Monoclinic Ag2AuGa4 from first principles

Ag2AuGa4 was derived from Pd2AuIn4 (C2/m) by replacing Pd by Ag, then replacing In by Ga.

We optimised the atoms and lattice with plane-wave PBEsol in our DFT code, keeping the symmetry. For comparison we relaxed it with the machine-learned potential PET-OMat-S and r2SCAN (our DFT code).

Computing times, on virtual CPUs of a shared AMD EPYC server
Method | k-points | One run
PBEsol (our DFT code) | 11×11×4 | 60 s on 1 CPU
r2SCAN (our DFT code) | 11×11×4 | 60 s on 1 CPU
HSE06 (VASP) | 10×10×4 | not given
PET-OMat-S | n/a | under 1 s on 1 CPU
One run is the wall time to compute the 7-atom cell from scratch, at fixed geometry with those k-points, plus any analysis of its bands, orbitals and charges, which differs between methods. HSE06 (VASP) takes its exact exchange from every second k-point along each axis.

The cell's proportions changed by 26% as it relaxed. The density of states is a broadened average over interpolated bands, and can be 20% or more from the value at the Fermi level itself.

Property | PBEsol | PET-OMat-S | r2SCAN
Formation energy (eV/atom) | −0.067 | −0.063 | −0.011
Volume per atom (Å³) | 17.70 | 19.00 | 18.31
Bulk modulus (GPa) | 63 | 57 | 69
Density of states at E_F (states/eV per atom) | 0.31 | n/a | 0.30
Shear modulus (GPa) | 14 | 13 | 18
Debye temperature from elasticity (K) | 161 | 157 | 183
Highest phonon at Γ (cm⁻¹) | 212 | 190 | 207

It has no band gap in PBEsol. It has none in HSE06 either. The hybrid HISS+SOC in our DFT code has no result, as it relaxes the parent to another structure.

At 0 K, PBEsol finds no imaginary vibration at the zone centre.

data_Ag2AuGa4
_symmetry_space_group_name_H-M 'C2/m'
_symmetry_Int_Tables_number 12
_cell_length_a 8.06
_cell_length_b 3.232
_cell_length_c 9.872
_cell_angle_alpha 90
_cell_angle_beta 105.51
_cell_angle_gamma 90
loop_
_atom_site_label
_atom_site_fract_x
_atom_site_fract_y
_atom_site_fract_z
Ag1 0.089 0 0.2923
Ga1 0.1599 0 0.578
Ga2 0.329 0 0.1374
Au1 0 0 0